Computed properties of Pb6MgZnTe8 (P2/m)

Pb6MgZnTe8 was built from Pb6CdZnSe8 (P2/m; itself made from Pb3CdSe4 by substitution) by replacing Cd by Hg, then replacing Se by Te, then replacing Hg by Mg.

VASP relaxed the cell in PBE, with PBE PAW potentials (Mg, Zn, Te, Pb_d), a 450 eV cutoff, Gaussian smearing of 0.02 eV. A copy was also relaxed with the machine-learned potential PET-OMat-S.

Computing times, on virtual CPUs of a shared server
Method | k-points | One run
PBE (VASP) | 3×5×2 | 6.6 min on 2 CPUs
PET-OMat-S | n/a | under 1 s on 1 CPU
One run is the wall time to compute the 16-atom cell from scratch, at fixed geometry with those k-points, plus any analysis of its bands, orbitals and charges, which differs between methods.

A machine-learned potential finds that this structure, once disturbed, distorts and gains at least 30 meV per atom. Spin-orbit coupling is left out of the properties listed below, though the crystal holds Pb and Te.

{"space_group": "P2/m (No. 10)", "abc_angstrom": [7.804, 4.528, 15.092], "angles": [90, 100.12, 90], "sites": [["Zn", "1e", 0.5, 0.5, 0], ["Te", "2m", 0.1225, 0, 0.3687], ["Te", "2m", 0.3693, 0, 0.1034], ["Te", "2n", 0.6204, 0.5, 0.369], ["Te", "2n", 0.8578, 0.5, 0.1033], ["Mg", "1a", 0, 0, 0], ["Pb", "2m", 0.746, 0, 0.2393], ["Pb", "1g", 0.5, 0, 0.5], ["Pb", "2n", 0.2463, 0.5, 0.2366], ["Pb", "1f", 0, 0.5, 0.5]]}

At 0 K, PET-OMat-S finds it unstable, with imaginary vibration at the zone centre (down to 32i cm⁻¹).

Method | Band gap (eV) | Formation energy (eV/atom) | Volume per atom (Å³)
PBE | 0.05 | −0.408 | 32.81
PET-OMat-S | n/a | −0.417 | 32.83

The tight-binding model GFN1-xTB disagrees on the volume per atom, giving 28.25 Å³.